Relaxed structures from a DFT study of Br on O's site in TiO2 (I41/amd)

They can include metastable forms and reference structures, such as a clean host or a free molecule. Learned potentials proposed many of the starting structures, and made any amorphous part.

A periodic cell (BrO47Ti24, charge +1), relaxed in r2SCAN:
72
Lattice="0 0 9.58 -7.5551 7.5551 0 -9.4438 -1.8888 4.79" pbc="T T T"
Ti -3.761 2.868 1.204
Ti -7.478 6.269 1.271
O -5.659 2.773 1.607
O -9.502 6.228 1.651
O -7.563 2.846 3.16
O -3.788 2.764 3.202
O -7.549 6.476 3.207
O -11.351 6.717 3.194
Ti -9.454 2.85 3.534
Ti -5.66 -0.939 3.588
Ti -5.673 2.817 3.583
Ti -9.472 6.586 3.567
O -5.716 0.941 4.007
O -1.826 0.968 3.952
O -13.179 4.729 3.973
O -9.51 4.744 4.013
O -5.62 4.699 3.989
O -9.379 0.962 4.072
O -5.68 -0.949 5.573
O -5.735 2.821 5.585
O -13.375 2.859 5.555
O -9.347 2.989 5.558
O -9.485 6.659 5.566
Br -10.221 -0.942 5.901
Ti -1.922 1.004 5.939
Ti -5.65 0.929 5.976
Ti -13.208 4.721 5.963
Ti -5.654 4.68 5.975
Ti -9.46 4.858 6.004
Ti -9.372 1.29 6.072
O -7.565 0.904 6.39
O -3.793 0.977 6.363
O -11.384 1.36 6.444
O -11.344 4.716 6.388
O -15.128 4.761 6.384
O -7.555 4.807 6.392
O -1.902 0.95 7.902
O -13.232 4.727 7.95
O -5.655 0.912 7.972
O -9.438 1.053 7.994
O -9.451 4.744 7.984
O -5.667 4.697 7.957
Ti -7.551 4.708 8.326
Ti -7.536 0.928 8.375
Ti -11.356 0.993 8.373
Ti -3.764 0.95 8.388
Ti -15.1 4.707 8.392
Ti -11.354 4.73 8.386
O -7.589 -0.971 8.777
O -7.523 2.797 8.752
O -3.753 2.831 8.803
O -11.34 2.865 8.811
O -11.307 6.619 8.801
O -7.489 6.602 8.863
O -7.502 4.567 10.331
O -7.571 0.893 10.357
O -3.689 0.949 10.386
O -11.35 0.965 10.359
O -15.087 4.7 10.364
O -11.475 4.713 10.363
Ti -7.518 -1.007 10.755
Ti -7.532 2.707 10.776
Ti -11.353 2.863 10.779
Ti -11.318 6.595 10.781
O -9.441 -0.948 11.163
O -5.67 -0.931 11.18
O -13.233 2.791 11.184
O -9.45 2.838 11.171
O -7.566 -0.968 12.762
O -11.337 2.815 12.772
Ti -9.43 -0.941 13.054
Ti -13.236 2.828 13.169

A periodic cell (BrO47Ti24, charge +2, atomic moments summing to 0.9 μB), relaxed in r2SCAN:
72
Lattice="0 0 9.58 -7.5551 7.5551 0 -9.4438 -1.8888 4.79" pbc="T T T"
Ti -3.84 2.822 1.17
Ti -7.605 6.265 1.276
O -5.695 2.869 1.598
O -9.418 6.719 1.587
O -7.578 2.773 3.186
O -3.797 2.817 3.165
O -7.559 6.521 3.203
O -11.334 6.62 3.162
Ti -9.475 2.889 3.537
Ti -5.666 -0.972 3.577
Ti -5.673 2.817 3.596
Ti -9.462 6.653 3.571
O -5.654 0.925 3.989
O -1.838 0.975 3.989
O -13.253 4.713 4.001
O -5.658 4.68 4.03
O -9.458 4.76 3.955
O -9.563 0.944 4.077
O -5.69 -0.97 5.58
O -13.095 2.795 5.554
O -5.675 2.812 5.591
O -9.5 2.984 5.555
O -9.465 6.665 5.559
Br -8.491 -0.863 5.929
Ti -5.588 0.92 5.951
Ti -1.894 1 5.973
Ti -9.624 1.275 6.028
Ti -13.22 4.662 5.988
Ti -5.668 4.684 6.001
Ti -9.47 4.858 5.995
O -7.566 1.209 6.33
O -11.372 0.87 6.379
O -3.768 0.962 6.377
O -15.08 4.319 6.426
O -11.34 4.755 6.396
O -7.567 4.752 6.4
O -5.698 0.866 7.929
O -1.895 0.943 7.968
O -9.467 1.074 7.969
O -5.688 4.749 7.993
O -13.227 4.768 7.977
O -9.45 4.76 7.961
Ti -7.562 4.713 8.338
Ti -3.806 0.941 8.374
Ti -11.372 0.961 8.4
Ti -7.565 0.955 8.401
Ti -15.097 4.66 8.385
Ti -11.341 4.739 8.378
O -7.592 -0.974 8.762
O -7.507 2.818 8.761
O -3.841 2.822 8.758
O -11.376 2.856 8.778
O -11.319 6.62 8.784
O -7.581 6.664 8.932
O -7.55 0.901 10.342
O -3.828 0.948 10.349
O -11.377 0.962 10.36
O -7.731 4.573 10.355
O -15.121 4.69 10.368
O -11.281 4.733 10.375
Ti -7.502 -1.021 10.736
Ti -7.571 2.703 10.802
Ti -11.363 2.869 10.763
Ti -11.328 6.625 10.755
O -5.649 -0.975 11.145
O -9.444 -0.918 11.172
O -13.236 2.838 11.178
O -9.467 2.751 11.184
O -7.54 -0.938 12.693
O -11.354 2.859 12.747
Ti -9.456 -0.904 13.053
Ti -13.224 2.827 13.165

A periodic cell (BrO47Ti24, charge +5), relaxed in r2SCAN:
72
Lattice="0 0 9.58 -7.5551 7.5551 0 -9.4438 -1.8888 4.79" pbc="T T T"
Ti -3.925 3.037 1.176
Ti -7.386 6.251 1.222
Br -1.715 0.958 1.365
O -9.401 6.588 1.42
O -5.679 2.663 1.583
O -3.749 2.917 3.139
O -11.281 6.598 3.114
O -7.589 6.677 3.115
O -7.559 2.717 3.174
Ti -9.437 2.947 3.548
Ti -5.634 -0.924 3.588
Ti -5.66 2.82 3.603
Ti -9.448 6.629 3.657
O -5.591 0.949 3.994
O -13.147 4.732 3.976
O -9.418 4.746 3.953
O -5.727 4.715 3.97
O -1.978 0.971 4.089
O -9.391 0.78 4.206
O -5.616 -0.923 5.556
O -5.691 2.835 5.568
O -13.278 2.898 5.587
O -9.372 2.975 5.583
O -9.442 6.635 5.575
Ti -5.667 0.968 5.957
Ti -1.896 0.981 5.988
Ti -9.31 1.271 5.996
Ti -5.657 4.715 5.976
Ti -13.172 4.804 5.971
Ti -9.413 4.85 6.078
O -11.331 0.991 6.218
O -7.544 0.856 6.353
O -3.78 0.985 6.389
O -11.303 4.723 6.407
O -7.534 4.742 6.413
O -15.072 4.8 6.384
O -9.504 0.82 7.875
O -5.695 0.948 7.965
O -1.894 0.951 7.973
O -13.21 4.695 7.967
O -5.669 4.755 7.982
O -9.416 4.871 8.006
Ti -7.563 0.845 8.346
Ti -3.803 0.968 8.266
Ti -7.527 4.578 8.349
Ti -15.081 4.7 8.379
Ti -11.343 4.736 8.355
Ti -11.355 1.015 8.459
O -7.648 2.781 8.712
O -7.529 -0.983 8.767
O -3.869 2.81 8.835
O -11.239 2.856 8.783
O -11.415 6.655 8.824
O -7.488 6.797 9.03
O -7.654 0.879 10.317
O -11.305 0.971 10.381
O -7.406 4.55 10.36
O -15.064 4.703 10.36
O -11.369 4.679 10.384
O -3.429 0.954 10.489
Ti -11.437 6.435 10.746
Ti -7.52 -1.009 10.754
Ti -7.585 2.653 10.796
Ti -11.332 2.808 10.824
O -5.652 -0.817 11.136
O -9.435 -0.975 11.152
O -13.215 2.814 11.195
O -9.44 2.897 11.195
O -7.506 -0.966 12.722
O -11.311 2.733 12.791
Ti -9.412 -0.949 13.015
Ti -13.229 2.862 13.14

A periodic cell (BrO47Ti24, charge +4, atomic moments summing to 0.8 μB), relaxed in r2SCAN:
72
Lattice="0 0 9.58 -7.5551 7.5551 0 -9.4438 -1.8888 4.79" pbc="T T T"
Ti -3.91 2.966 1.173
Ti -7.396 6.284 1.22
Br -1.589 0.951 1.329
O -9.377 6.54 1.433
O -5.687 2.747 1.59
O -3.742 2.885 3.132
O -11.278 6.613 3.111
O -7.567 6.607 3.149
O -7.554 2.738 3.177
Ti -5.642 -0.94 3.591
Ti -5.654 2.821 3.604
Ti -9.436 2.919 3.557
Ti -9.436 6.625 3.645
O -5.602 0.943 3.987
O -13.148 4.73 3.983
O -9.431 4.737 3.966
O -5.68 4.71 3.979
O -1.938 0.969 4.074
O -9.389 0.817 4.176
O -5.611 -0.936 5.556
O -5.702 2.828 5.571
O -13.266 2.875 5.582
O -9.347 2.96 5.589
O -9.444 6.636 5.57
Ti -5.656 0.946 5.957
Ti -1.934 0.991 5.99
Ti -9.313 1.253 6.006
Ti -5.649 4.706 5.977
Ti -13.166 4.769 5.975
Ti -9.415 4.843 6.061
O -11.296 1.024 6.234
O -7.545 0.82 6.364
O -3.791 0.975 6.383
O -11.299 4.712 6.402
O -15.072 4.815 6.385
O -7.531 4.754 6.412
O -9.476 0.915 7.928
O -1.907 0.95 7.955
O -5.689 0.955 7.965
O -13.207 4.7 7.97
O -9.413 4.841 7.997
O -5.659 4.752 7.979
Ti -3.816 0.963 8.328
Ti -7.522 4.619 8.349
Ti -7.561 0.865 8.359
Ti -15.082 4.703 8.382
Ti -11.336 4.74 8.367
Ti -11.342 1.006 8.456
O -7.607 2.8 8.735
O -7.549 -0.976 8.774
O -3.825 2.836 8.8
O -11.269 2.854 8.79
O -11.381 6.63 8.792
O -7.483 6.758 8.983
O -7.604 0.887 10.335
O -11.323 0.976 10.38
O -3.788 0.953 10.411
O -7.427 4.578 10.368
O -15.097 4.703 10.36
O -11.341 4.704 10.377
Ti -11.435 6.508 10.748
Ti -7.541 -1.012 10.761
Ti -7.585 2.675 10.792
Ti -11.337 2.842 10.806
O -5.669 -0.918 11.146
O -9.445 -0.956 11.164
O -13.212 2.834 11.187
O -9.436 2.874 11.194
O -7.522 -0.957 12.738
O -11.308 2.759 12.782
Ti -9.436 -0.943 13.022
Ti -13.217 2.851 13.152

A periodic cell (BrO47Ti24, charge +7), relaxed in r2SCAN:
72
Lattice="0 0 9.58 -7.5551 7.5551 0 -9.4438 -1.8888 4.79" pbc="T T T"
Ti -3.886 2.764 1.179
Ti -7.709 6.2 1.285
O -5.749 2.705 1.623
O -9.439 6.74 1.553
O -7.527 6.591 3.132
O -7.659 2.587 3.185
O -3.864 2.777 3.197
O -11.294 6.706 3.18
Ti -5.554 -0.964 3.51
Ti -9.496 3.142 3.498
Ti -5.727 2.729 3.557
Ti -9.415 6.811 3.569
O -9.419 4.865 3.872
O -1.785 1.056 3.972
O -5.776 4.643 3.955
O -5.671 0.887 4.107
O -13.086 4.772 4.065
O -9.565 0.05 4.822
O -9.4 2.96 5.421
O -9.433 6.686 5.521
O -13.383 2.776 5.569
O -5.65 2.937 5.617
O -5.941 -0.95 5.821
Ti -1.909 1.04 5.952
Ti -5.511 1.19 6.018
Ti -13.05 4.486 5.968
Ti -5.65 4.801 6.031
Ti -9.406 4.886 5.965
Ti -9.701 1.318 6.109
Br -7.624 -0.93 6.222
O -15.123 4.732 6.245
O -3.78 0.841 6.346
O -7.574 0.932 6.275
O -11.479 1.151 6.424
O -11.285 4.731 6.356
O -7.543 4.832 6.398
O -7.59 -0.945 7.917
O -1.961 0.928 7.92
O -5.706 1.043 7.938
O -9.48 1.058 7.943
O -13.23 4.629 7.916
O -9.441 4.803 7.934
O -5.686 4.824 7.966
Ti -7.566 4.727 8.332
Ti -3.818 0.936 8.393
Ti -11.466 1.04 8.411
Ti -7.574 1.139 8.364
Ti -15.067 4.489 8.36
Ti -11.321 4.755 8.394
O -7.576 2.877 8.744
O -3.821 2.841 8.759
O -11.346 2.882 8.804
O -11.433 6.617 8.778
O -7.593 6.603 8.989
O -7.578 0.758 10.191
O -15.102 4.852 10.193
O -3.788 0.944 10.338
O -11.501 0.99 10.381
O -7.609 4.511 10.442
O -11.274 4.755 10.378
Ti -11.323 6.607 10.74
Ti -7.629 2.62 10.849
Ti -11.366 2.866 10.768
Ti -7.571 -0.985 10.986
O -9.483 2.775 11.142
O -9.466 -0.905 11.168
O -5.662 -0.937 11.219
O -13.244 2.979 11.198
O -7.58 -1.03 12.817
O -11.326 2.765 12.789
Ti -9.595 -1.142 13.066
Ti -13.218 2.801 13.152

A periodic cell (BrO47Ti24, charge +6, atomic moments summing to 0.9 μB), relaxed in r2SCAN:
72
Lattice="0 0 9.58 -7.5551 7.5551 0 -9.4438 -1.8888 4.79" pbc="T T T"
Br -1.935 0.863 1.063
O -3.701 0.924 1.202
Ti -3.952 3.022 1.195
Ti -7.341 6.354 1.366
O -9.458 6.58 1.443
O -5.724 2.856 1.556
O -7.561 2.798 3.135
O -3.749 2.898 3.124
O -11.333 6.514 3.155
O -7.563 6.525 3.173
Ti -9.446 2.944 3.527
Ti -5.711 -0.991 3.612
Ti -5.688 2.794 3.589
Ti -9.492 6.604 3.658
O -1.911 0.942 3.934
O -5.654 0.913 3.955
O -9.403 0.993 4.036
O -13.174 4.687 3.975
O -9.441 4.732 3.994
O -5.622 4.677 3.994
O -9.347 -1.438 5.217
O -5.659 -0.971 5.553
O -5.704 2.793 5.553
O -13.116 2.862 5.568
O -9.412 2.922 5.621
O -9.436 6.643 5.552
Ti -5.67 0.935 5.916
Ti -1.874 0.963 5.928
Ti -9.299 1.203 5.985
Ti -5.632 4.68 5.973
Ti -13.11 4.756 5.989
Ti -9.381 4.823 6.031
O -11.315 0.876 6.175
O -7.544 0.833 6.326
O -7.521 4.679 6.346
O -3.777 0.961 6.354
O -14.996 4.561 6.421
O -11.263 4.739 6.421
O -9.483 0.88 7.865
O -5.696 0.871 7.929
O -1.851 0.883 7.913
O -5.672 4.749 7.989
O -13.152 4.766 7.991
O -9.359 4.935 7.987
Ti -3.838 0.935 8.214
Ti -7.567 0.769 8.335
Ti -7.514 4.417 8.278
Ti -11.344 1.018 8.413
Ti -14.98 4.629 8.416
Ti -11.256 4.754 8.367
O -7.62 2.699 8.684
O -11.211 2.863 8.738
O -7.605 -1.03 8.761
O -3.831 2.73 8.855
O -11.342 6.685 8.894
O -7.549 4.706 10.173
O -11.345 0.945 10.31
O -7.58 0.901 10.318
O -11.415 4.65 10.372
O -15.06 4.672 10.373
Ti -7.588 -1.029 10.726
Ti -7.603 2.715 10.747
Ti -11.347 2.788 10.785
Ti -11.544 6.397 10.804
O -9.449 -0.879 11.092
O -5.734 -0.879 11.174
O -13.213 2.746 11.193
O -9.448 2.894 11.163
O -7.59 -1.106 12.727
O -11.319 2.751 12.747
Ti -9.404 -0.705 13.014
Ti -13.209 2.83 13.144

A periodic cell (BrO47Ti24, charge +7), relaxed in r2SCAN:
72
Lattice="0 0 9.58 -7.5551 7.5551 0 -9.4438 -1.8888 4.79" pbc="T T T"
Ti -3.879 2.765 1.186
Ti -7.721 6.205 1.303
O -5.747 2.731 1.632
O -9.441 6.767 1.564
O -7.53 6.58 3.147
O -7.646 2.602 3.196
O -3.855 2.79 3.201
O -11.295 6.697 3.19
Ti -5.558 -0.96 3.517
Ti -9.489 3.117 3.522
Ti -5.715 2.741 3.565
Ti -9.421 6.805 3.582
O -9.413 4.851 3.881
O -1.783 1.055 3.982
O -5.76 4.65 3.972
O -5.662 0.895 4.111
O -13.087 4.779 4.077
O -9.516 0.292 4.617
O -9.414 2.992 5.468
O -9.446 6.696 5.528
O -13.345 2.78 5.587
O -5.679 2.944 5.635
O -5.973 -0.94 5.817
Ti -1.92 1.049 5.958
Ti -5.526 1.196 6.022
Ti -13.048 4.498 5.977
Ti -5.651 4.808 6.043
Ti -9.405 4.903 5.987
Ti -9.688 1.33 6.092
Br -7.649 -0.928 6.232
O -7.59 0.932 6.283
O -15.128 4.751 6.252
O -3.791 0.863 6.351
O -11.46 1.085 6.421
O -11.289 4.766 6.371
O -7.54 4.87 6.415
O -7.619 -0.942 7.923
O -1.971 0.918 7.932
O -5.717 1.033 7.941
O -9.48 1.072 7.947
O -13.236 4.644 7.927
O -9.44 4.823 7.95
O -5.685 4.846 7.983
Ti -3.832 0.939 8.4
Ti -11.447 1.039 8.415
Ti -7.585 1.152 8.372
Ti -15.067 4.497 8.376
Ti -11.323 4.761 8.405
Ti -7.562 4.754 8.351
O -7.565 2.892 8.741
O -3.833 2.847 8.765
O -11.347 2.887 8.807
O -11.437 6.622 8.788
O -7.589 6.649 9.028
O -7.58 0.77 10.2
O -15.098 4.864 10.205
O -3.811 0.947 10.345
O -11.49 0.996 10.386
O -7.625 4.519 10.438
O -11.272 4.759 10.387
Ti -11.322 6.614 10.748
Ti -11.359 2.873 10.779
Ti -7.627 2.631 10.86
Ti -7.566 -0.976 10.998
O -9.469 -0.897 11.181
O -5.659 -0.927 11.226
O -9.481 2.775 11.16
O -13.244 2.973 11.206
O -7.572 -1.038 12.823
O -11.327 2.778 12.798
Ti -9.6 -1.092 13.068
Ti -13.214 2.806 13.16

A periodic cell (BrO47Ti24, charge +6, atomic moments summing to 0.9 μB), relaxed in r2SCAN:
72
Lattice="0 0 9.58 -7.5551 7.5551 0 -9.4438 -1.8888 4.79" pbc="T T T"
Ti -3.881 2.794 1.182
Ti -7.709 6.276 1.246
O -9.455 6.731 1.533
O -5.733 2.795 1.625
O -11.315 6.684 3.135
O -7.513 6.727 3.087
O -7.642 2.655 3.2
O -3.848 2.832 3.199
Ti -5.634 -0.917 3.421
Ti -9.48 3.149 3.514
Ti -9.459 6.809 3.55
Ti -5.723 2.826 3.565
O -9.361 4.879 3.876
O -1.868 1.057 3.955
O -5.786 4.71 3.959
O -5.671 0.891 4.085
O -13.14 4.828 4.064
O -9.523 0.339 4.556
O -9.464 3.007 5.473
O -9.435 6.704 5.505
O -13.32 2.808 5.57
O -5.678 2.915 5.59
O -5.946 -0.919 5.907
Ti -1.907 1.053 5.938
Br -7.685 -0.898 5.957
Ti -5.526 1.171 6.005
Ti -13.064 4.538 5.973
Ti -5.662 4.777 6.014
Ti -9.401 4.918 5.994
Ti -9.678 1.33 6.071
O -7.584 0.933 6.231
O -15.122 4.801 6.195
O -3.78 0.884 6.335
O -11.45 1.096 6.411
O -11.302 4.815 6.356
O -7.554 4.777 6.405
O -9.446 0.964 7.914
O -1.936 0.961 7.892
O -5.718 1.053 7.928
O -13.26 4.645 7.914
O -9.448 4.85 7.947
O -5.689 4.823 7.981
Ti -7.552 4.665 8.347
Ti -11.44 1.049 8.398
Ti -7.576 0.982 8.444
Ti -3.795 0.978 8.377
Ti -15.096 4.667 8.433
Ti -11.336 4.778 8.383
O -7.49 -0.933 8.732
O -7.604 2.85 8.741
O -11.413 6.65 8.75
O -11.305 2.896 8.776
O -3.82 2.873 8.756
O -7.588 6.698 8.977
O -7.624 0.926 10.334
O -3.79 0.974 10.325
O -15.111 4.734 10.326
O -11.412 1.014 10.368
O -7.551 4.596 10.399
O -11.347 4.774 10.352
Ti -7.562 -0.959 10.725
Ti -11.336 6.633 10.707
Ti -7.617 2.722 10.838
Ti -11.355 2.892 10.771
O -9.459 -0.922 11.084
O -5.671 -0.883 11.132
O -13.238 2.913 11.194
O -9.479 2.922 11.158
O -7.565 -0.992 12.688
O -11.329 2.824 12.785
Ti -9.507 -1.068 12.971
Ti -13.224 2.842 13.141

A periodic cell (BrO47Ti24, charge +5), relaxed in r2SCAN:
72
Lattice="0 0 9.58 -7.5551 7.5551 0 -9.4438 -1.8888 4.79" pbc="T T T"
Ti -3.871 2.79 1.198
Ti -7.656 6.259 1.257
O -9.424 6.742 1.549
O -5.731 2.788 1.637
O -7.519 6.676 3.129
O -7.646 2.614 3.22
O -3.852 2.803 3.214
O -11.308 6.658 3.153
Ti -5.643 -0.946 3.451
Ti -9.48 3.142 3.515
Ti -5.729 2.8 3.592
Ti -9.442 6.795 3.55
O -9.367 4.864 3.89
O -1.864 1.035 3.976
O -5.791 4.678 3.978
O -5.664 0.86 4.093
O -13.157 4.802 4.077
O -9.602 0.065 4.802
O -9.486 2.954 5.446
O -9.419 6.665 5.527
O -13.302 2.794 5.576
O -5.619 2.878 5.597
Br -7.693 -0.891 5.952
O -5.891 -0.946 5.991
Ti -1.896 1.021 5.963
Ti -5.522 1.115 6.018
Ti -13.099 4.543 6.004
Ti -5.664 4.741 6.017
Ti -9.416 4.878 6.004
Ti -9.656 1.297 6.137
O -7.568 0.998 6.224
O -15.119 4.683 6.245
O -3.769 0.838 6.366
O -7.559 4.691 6.414
O -11.308 4.785 6.37
O -11.45 1.117 6.456
O -1.914 0.948 7.911
O -9.444 0.955 7.97
O -5.695 1.055 7.958
O -13.235 4.581 7.958
O -9.448 4.8 7.952
O -5.689 4.774 7.992
Ti -7.55 0.92 8.431
Ti -11.448 1.029 8.424
Ti -3.784 0.964 8.395
Ti -7.558 4.611 8.354
Ti -15.092 4.651 8.419
Ti -11.34 4.758 8.4
O -7.441 -0.973 8.768
O -7.585 2.807 8.777
O -11.298 2.871 8.807
O -3.792 2.854 8.772
O -11.399 6.63 8.773
O -7.571 6.618 8.947
O -7.611 0.887 10.338
O -3.782 0.961 10.347
O -15.144 4.695 10.339
O -11.442 0.985 10.396
O -7.62 4.564 10.429
O -11.304 4.755 10.374
Ti -7.551 -1 10.737
Ti -11.312 6.62 10.737
Ti -7.61 2.674 10.845
Ti -11.36 2.867 10.786
O -9.458 -0.952 11.097
O -5.653 -0.934 11.155
O -9.481 2.843 11.173
O -13.236 2.918 11.208
O -7.569 -0.98 12.672
O -11.328 2.811 12.797
Ti -9.484 -1.141 13.002
Ti -13.23 2.832 13.162

A periodic cell (BrO47Ti24, charge +4, atomic moments summing to 0.8 μB), relaxed in r2SCAN:
72
Lattice="0 0 9.58 -7.5551 7.5551 0 -9.4438 -1.8888 4.79" pbc="T T T"
Br -1.435 0.972 1.164
Ti -3.945 2.89 1.165
Ti -7.369 6.267 1.248
O -9.375 6.642 1.468
O -5.717 2.854 1.599
O -3.745 2.851 3.115
O -11.285 6.606 3.106
O -7.562 2.722 3.185
O -7.548 6.54 3.16
Ti -5.647 -0.974 3.594
Ti -5.658 2.803 3.611
Ti -9.45 2.889 3.567
Ti -9.429 6.611 3.637
O -5.599 0.927 3.974
O -1.884 0.961 3.971
O -13.15 4.712 3.988
O -9.439 4.719 3.955
O -5.639 4.69 3.997
O -9.393 0.819 4.2
O -9.431 6.642 5.549
O -5.636 -0.969 5.551
O -13.179 2.833 5.584
O -5.712 2.806 5.576
O -9.361 2.959 5.598
Ti -5.634 0.915 5.944
Ti -1.942 0.989 5.966
Ti -13.134 4.726 5.982
Ti -5.644 4.686 5.99
Ti -9.271 1.264 6.056
Ti -9.403 4.845 6.052
O -11.285 0.936 6.243
O -7.536 0.791 6.369
O -3.794 0.941 6.354
O -15.043 4.709 6.391
O -11.28 4.724 6.403
O -7.526 4.735 6.408
O -5.68 0.926 7.944
O -1.913 0.97 7.893
O -9.459 0.995 7.958
O -13.189 4.723 7.978
O -9.397 4.833 7.99
O -5.659 4.76 7.997
Ti -3.816 0.956 8.349
Ti -7.534 0.84 8.372
Ti -7.515 4.581 8.352
Ti -15.059 4.667 8.393
Ti -11.312 4.753 8.382
Ti -11.347 1.003 8.461
O -7.561 2.788 8.732
O -7.577 -0.993 8.766
O -3.823 2.828 8.778
O -11.299 2.863 8.788
O -11.338 6.628 8.779
O -7.479 6.819 9.031
O -7.538 0.878 10.336
O -3.899 0.95 10.38
O -11.357 0.966 10.357
O -7.552 4.577 10.358
O -15.118 4.682 10.362
O -11.271 4.728 10.383
Ti -11.468 6.585 10.745
Ti -7.555 -1.03 10.751
Ti -7.599 2.666 10.801
Ti -11.345 2.871 10.791
O -5.688 -1.01 11.149
O -9.445 -0.939 11.14
O -13.209 2.84 11.188
O -9.446 2.799 11.198
O -7.531 -0.945 12.729
O -11.309 2.756 12.777
Ti -9.428 -0.921 13.007
Ti -13.206 2.832 13.165

A periodic cell (BrO47Ti24, charge +3), relaxed in r2SCAN:
72
Lattice="0 0 9.58 -7.5551 7.5551 0 -9.4438 -1.8888 4.79" pbc="T T T"
Ti -3.801 2.845 1.175
Ti -7.745 6.264 1.216
O -9.468 6.73 1.542
O -5.683 2.8 1.597
O -7.567 6.546 3.12
O -11.334 6.677 3.13
O -7.607 2.717 3.197
O -3.8 2.807 3.166
Ti -5.651 -0.931 3.547
Ti -9.459 3.092 3.492
Ti -5.676 2.806 3.57
Ti -9.475 6.766 3.559
O -5.705 4.702 3.943
O -9.445 4.831 3.877
O -5.731 0.935 3.984
O -1.853 1.015 3.968
O -13.14 4.738 3.965
O -9.402 0.415 4.511
O -9.522 2.987 5.449
O -5.564 2.853 5.543
O -9.458 6.671 5.526
O -5.644 -0.922 5.561
O -13.283 2.856 5.566
Br -8.331 -1.113 5.753
Ti -13.08 4.721 5.929
Ti -5.65 0.975 5.972
Ti -1.931 1.037 5.965
Ti -5.621 4.686 5.96
Ti -9.408 4.871 5.99
Ti -9.488 1.333 6.13
O -15.151 4.778 6.267
O -11.346 1.041 6.401
O -3.777 0.999 6.359
O -7.528 1.29 6.426
O -7.544 4.705 6.352
O -11.302 4.779 6.354
O -1.881 0.952 7.926
O -13.247 4.696 7.896
O -9.452 4.674 7.912
O -5.67 4.741 7.944
O -5.649 0.882 7.954
O -9.454 1.018 8.009
Ti -7.528 0.934 8.349
Ti -7.535 4.605 8.303
Ti -11.383 1.017 8.369
Ti -3.779 0.983 8.358
Ti -15.112 4.679 8.408
Ti -11.352 4.755 8.376
O -7.566 -0.961 8.696
O -11.318 6.627 8.744
O -7.505 2.797 8.793
O -11.373 2.87 8.774
O -3.794 2.856 8.761
O -7.697 6.514 8.808
O -7.594 0.888 10.34
O -3.767 0.977 10.327
O -15.104 4.698 10.307
O -11.31 4.754 10.343
O -11.347 0.988 10.362
O -7.558 4.568 10.365
Ti -7.519 -0.984 10.706
Ti -11.381 6.648 10.707
Ti -7.551 2.682 10.804
Ti -11.337 2.867 10.759
O -9.448 -0.98 11.109
O -5.657 -0.91 11.11
O -9.452 2.874 11.144
O -13.21 2.903 11.177
O -7.532 -1.06 12.63
O -11.31 2.751 12.759
Ti -9.457 -1.168 12.974
Ti -13.215 2.844 13.154
